Relaxed structures: Zn2Sn2AsSb3

In Zn2Sn2AsSb3, a fraction x of the Sb atoms was replaced by Bi. Every composition used one cell of 8 atoms with 3 of these sites, and the atoms and the lattice relaxed.

Zn2Sn2AsSb3 (C2), relaxed in LDA (VASP):
{"group": "C2", "cell": {"a": 13.716, "b": 6.121, "c": 6.117, "beta": 116.37}, "sites": [["As", "2b", 0, 0.7879, 0.5], ["Sb", "2a", 0, 0.236, 0], ["Sb", "4c", 0.2495, 0.2631, 0.7827], ["Sn", "4c", 0.1221, 0.5254, 0.3824], ["Zn", "4c", 0.1188, 0.9998, 0.8544]]}

Zn2Sn2AsSb3 (C2), relaxed in vdW-DF3-opt2 (Quantum ESPRESSO):
{"group": "C2", "cell": {"a": 13.937, "b": 6.222, "c": 6.216, "beta": 116.35}, "sites": [["As", "2b", 0, 0.7856, 0.5], ["Sb", "2a", 0, 0.2376, 0], ["Sb", "4c", 0.2495, 0.2636, 0.7808], ["Sn", "4c", 0.1223, 0.5249, 0.3819], ["Zn", "4c", 0.1189, 0.0001, 0.8543]]}

Zn2Sn2AsSb3 (C2), relaxed in r2SCAN+D3(BJ)+SOC (our DFT code):
{"group": "C2", "cell": {"a": 13.805, "b": 6.17, "c": 6.162, "beta": 116.4}, "sites": [["As", "2b", 0, 0.7843, 0.5], ["Sb", "2a", 0, 0.2393, 0], ["Sb", "4c", 0.2496, 0.2632, 0.7793], ["Sn", "4c", 0.1221, 0.5254, 0.3824], ["Zn", "4c", 0.1188, 0.9998, 0.8541]]}

Zn2Sn2AsBiSb2 (C2), relaxed in PBEsol (our DFT code):
{"group": "C2", "cell": {"a": 13.896, "b": 6.208, "c": 6.229, "beta": 116.38}, "sites": [["As", "2b", 0, 0.7861, 0.5], ["Bi", "2a", 0, 0.2268, 0], ["Sb", "4c", 0.2499, 0.27, 0.7773], ["Sn", "4c", 0.1213, 0.5292, 0.38], ["Zn", "4c", 0.1241, 0.9945, 0.8447]]}

Zn2Sn2AsBiSb2 (C2), relaxed in LDA (VASP):
{"group": "C2", "cell": {"a": 13.799, "b": 6.161, "c": 6.179, "beta": 116.41}, "sites": [["As", "2b", 0, 0.7886, 0.5], ["Bi", "2a", 0, 0.2256, 0], ["Sb", "4c", 0.2498, 0.2691, 0.7788], ["Sn", "4c", 0.1212, 0.5295, 0.3805], ["Zn", "4c", 0.1242, 0.9945, 0.8459]]}

Zn2Sn2AsBiSb2 (C2), relaxed in vdW-DF3-opt2 (Quantum ESPRESSO):
{"group": "C2", "cell": {"a": 14.016, "b": 6.259, "c": 6.283, "beta": 116.39}, "sites": [["As", "2b", 0, 0.786, 0.5], ["Bi", "2a", 0, 0.2262, 0], ["Sb", "4c", 0.25, 0.2704, 0.7768], ["Sn", "4c", 0.1212, 0.5286, 0.3791], ["Zn", "4c", 0.1245, 0.9951, 0.8448]]}

Zn2Sn2AsBiSb2 (C2), relaxed in r2SCAN+D3(BJ)+SOC (our DFT code):
{"group": "C2", "cell": {"a": 13.883, "b": 6.215, "c": 6.23, "beta": 116.37}, "sites": [["As", "2b", 0, 0.7858, 0.5], ["Bi", "2a", 0, 0.2265, 0], ["Sb", "4c", 0.2498, 0.2704, 0.7752], ["Sn", "4c", 0.1208, 0.5296, 0.3795], ["Zn", "4c", 0.1248, 0.9941, 0.8449]]}

Zn2Sn2AsBiSb2 (C2), relaxed in HSE06 (our DFT code):
{"group": "C2", "cell": {"a": 13.983, "b": 6.258, "c": 6.278, "beta": 116.44}, "sites": [["As", "2b", 0, 0.7811, 0.5], ["Bi", "2a", 0, 0.2333, 0], ["Sb", "4c", 0.2499, 0.7691, 0.2286], ["Sn", "4c", 0.1212, 0.5288, 0.3807], ["Zn", "4c", 0.1244, 0.9951, 0.8465]]}

Zn2Sn2AsBiSb2 (C2), relaxed in HISS (our DFT code):
{"group": "C2", "cell": {"a": 13.887, "b": 6.219, "c": 6.236, "beta": 116.49}, "sites": [["As", "2b", 0, 0.7809, 0.5], ["Bi", "2a", 0, 0.2351, 0], ["Sb", "4c", 0.2499, 0.7681, 0.2293], ["Sn", "4c", 0.1212, 0.5291, 0.3816], ["Zn", "4c", 0.1242, 0.995, 0.8477]]}

Zn2Sn2AsBi2Sb (P1), relaxed in PBEsol (our DFT code):
8
Lattice="6.9923 -3.1322 0.0197 6.997 3.1426 0.0162 -2.7698 -0.0052 5.6065" pbc="T T T"
Bi 6.962 -1.681 0.061
Zn 11.883 -0.129 0.914
Bi 2.927 -1.436 1.187
Sn 7.65 0.202 2.178
As 5.602 1.763 2.86
Sn 3.566 0.171 3.511
Sb 8.335 -1.437 4.383
Zn -0.664 0.062 4.675

Zn2Sn2AsBi2Sb (P1), relaxed in HSE06 (our DFT code):
8
Lattice="7.037 -3.1573 0.0094 7.0407 3.1657 0.0059 -2.7957 -0.0048 5.651" pbc="T T T"
Bi 7.012 -1.656 0.043
Zn 11.958 -0.117 0.891
Bi 2.918 -1.456 1.233
Sn 7.686 0.194 2.186
As 5.635 1.75 2.867
Sn 3.589 0.176 3.526
Sb 8.4 -1.456 4.372
Zn -0.672 0.056 4.724

Zn2Sn2AsBi2Sb (P1), relaxed in HISS (our DFT code):
8
Lattice="6.9909 -3.1378 0.0046 6.9933 3.143 0.0011 -2.7809 -0.0041 5.6135" pbc="T T T"
Bi 6.97 -1.637 0.032
Zn 11.884 -0.11 0.866
Bi 2.892 -1.456 1.232
Sn 7.627 0.189 2.172
As 5.595 1.739 2.838
Sn 3.564 0.18 3.495
Sb 8.341 -1.454 4.334
Zn -0.67 0.046 4.701

Zn2Sn2AsBi3 (C2), relaxed in r2SCAN+D3(BJ)+SOC (our DFT code):
{"group": "C2", "cell": {"a": 14.149, "b": 6.332, "c": 6.295, "beta": 115.97}, "sites": [["As", "2b", 0, 0.7754, 0.5], ["Bi", "2a", 0, 0.235, 0], ["Bi", "4c", 0.2491, 0.2709, 0.7884], ["Sn", "4c", 0.1225, 0.5298, 0.3806], ["Zn", "4c", 0.1132, 0.9943, 0.8321]]}
